Relaxed structures: NaLaW2O8

One point defect at a time was put into NaLaW2O8: O vacancy (site 1 of 2); W vacancy (site 1 of 2). The perfect cell has 24 atoms. Its lattice was held, and the atoms relaxed.

NaLaW2O8 (C2), relaxed in r2SCAN (VASP):
{"group": "C2", "cell": {"a": 7.588, "b": 11.547, "c": 5.365, "beta": 135.0}, "sites": [["La", "2b", 0, 0.75, 0.5], ["Na", "2a", 0, 0.4999, 0], ["O", "4c", 0.1469, 0.9127, 0.3819], ["O", "4c", 0.1515, 0.334, 0.8896], ["O", "4c", 0.235, 0.0873, 0.0881], ["O", "4c", 0.2381, 0.1661, 0.5866], ["W", "2a", 0, 0, 0], ["W", "2b", 0, 0.25, 0.5]]}

NaLaW2O8 (started in C2), relaxed in PBE (VASP) (doubtful: it relaxed to a cell whose proportions differ from the given one's by over 8%):
{"group": "I-4", "cell": {"a": 5.421, "c": 11.733}, "sites": [["La", "2d", 0, 0.5, 0.75], ["Na", "2a", 0, 0, 0], ["O", "8g", 0.14, 0.2371, 0.5869], ["O", "8g", 0.1499, 0.7387, 0.1676], ["W", "2b", 0, 0, 0.5], ["W", "2c", 0, 0.5, 0.25]]}

A neutral O vacancy (site 1 of 2) in NaLaW2O8 (C2), 24-atom cell, relaxed in r2SCAN (VASP):
23
Lattice="-2.6827 2.6827 -5.7733 2.6827 -2.6827 -5.7733 -5.3653 -5.3653 0" pbc="T T T"
O -1.31 -0.681 -10.675
O -4.091 -4.521 -10.587
La -2.69 -5.354 -8.656
La -2.646 -0.029 -8.706
W -5.393 -2.696 -8.631
O -4.537 -3.989 -7.7
O -0.719 -1.414 -7.632
O -1.858 1.421 -6.915
O -1.9 -3.961 -6.756
O -3.457 -1.438 -6.81
Na -0.025 -5.363 -5.772
W -7.965 -2.722 -5.821
W -2.697 -2.686 -5.768
Na -0.078 0.031 -5.716
O -3.996 -3.428 -4.776
O -1.464 -1.876 -4.743
O -3.95 -6.153 -3.891
O -1.465 -4.532 -3.835
O -3.975 -0.754 -3.813
O -1.33 0.763 -3.741
W -2.643 -0.049 -2.822
O -3.563 -4.109 -1.894
O -1.88 -1.384 -1.898

A neutral O vacancy (site 1 of 2) in NaLaW2O8 (C2), 24-atom cell, relaxed in PBE (VASP) (doubtful: it relaxed to a cell whose proportions differ from the given one's by over 8%):
23
Lattice="-2.7105 2.7105 -5.8663 2.7105 -2.7105 -5.8663 -5.421 -5.421 0" pbc="T T T"
O -1.343 -0.654 -10.852
O -4.128 -4.609 -10.774
La -2.705 -5.398 -8.803
W -5.449 -2.724 -8.773
La -2.683 -0.027 -8.845
O -4.597 -4.037 -7.846
O -0.729 -1.423 -7.757
O -1.925 1.429 -7.032
O -1.964 -4.024 -6.856
O -3.456 -1.442 -6.914
Na -0.011 -5.425 -5.87
W -8.057 -2.765 -5.911
W -2.719 -2.712 -5.864
Na -0.074 0.027 -5.813
O -4.039 -3.419 -4.855
O -1.457 -1.934 -4.832
O -3.99 -6.211 -3.941
O -1.47 -4.591 -3.875
O -3.996 -0.739 -3.85
O -1.331 0.778 -3.771
W -2.658 -0.034 -2.851
O -3.601 -4.153 -1.947
O -1.912 -1.407 -1.942

A neutral W vacancy (site 1 of 2) in NaLaW2O8 (C2), 24-atom cell, spin-polarized, relaxed in r2SCAN (VASP):
23
Lattice="-2.6827 2.6827 -5.7733 2.6827 -2.6827 -5.7733 -5.3653 -5.3653 0" pbc="T T T"
W -5.332 -5.309 -11.466
O -3.873 -4.554 -10.745
O -1.287 -0.699 -10.463
O -5.87 -4.081 -9.038
La -2.683 0 -8.537
O -4.89 -4.254 -8.159
O -0.791 -1.451 -7.668
O -3.357 -6.733 -6.755
O -2.008 -3.997 -6.755
O -3.365 -1.42 -6.704
O -2.001 1.42 -6.704
Na -5.24 -0.106 -5.934
Na -0.126 0.106 -5.934
W -2.716 -2.739 -5.693
O -4.175 -3.494 -4.971
O -1.395 -1.983 -4.69
O -3.965 -0.821 -3.884
O -1.4 0.821 -3.884
O -2.178 -3.967 -3.265
La -5.365 -2.683 -3.006
W -2.683 0 -2.913
O -3.158 -3.794 -2.386
O -1.892 -1.232 -1.895

A neutral W vacancy (site 1 of 2) in NaLaW2O8 (C2), 24-atom cell, spin-polarized, relaxed in PBE (VASP) (doubtful: it relaxed to a cell whose proportions differ from the given one's by over 8%):
23
Lattice="-2.7105 2.7105 -5.8663 2.7105 -2.7105 -5.8663 -5.421 -5.421 0" pbc="T T T"
W -5.396 -5.364 -11.686
O -3.942 -4.626 -10.913
O -1.311 -0.625 -10.648
O -5.923 -4.13 -9.098
La -2.711 0 -8.669
O -4.903 -4.325 -8.257
O -0.798 -1.463 -7.81
O -3.355 -6.804 -6.907
O -2.066 -4.038 -6.907
O -3.372 -1.406 -6.804
O -2.049 1.406 -6.804
Na -5.534 -5.291 -6.048
Na -5.308 -0.13 -6.048
W -2.736 -2.767 -5.82
O -4.189 -3.506 -5.047
O -1.399 -2.085 -4.782
O -4.01 -0.805 -3.937
O -1.412 0.805 -3.937
O -2.209 -4.002 -3.232
La -5.421 -2.711 -3.078
W -2.711 0 -2.958
O -3.228 -3.807 -2.391
O -1.912 -1.247 -1.944
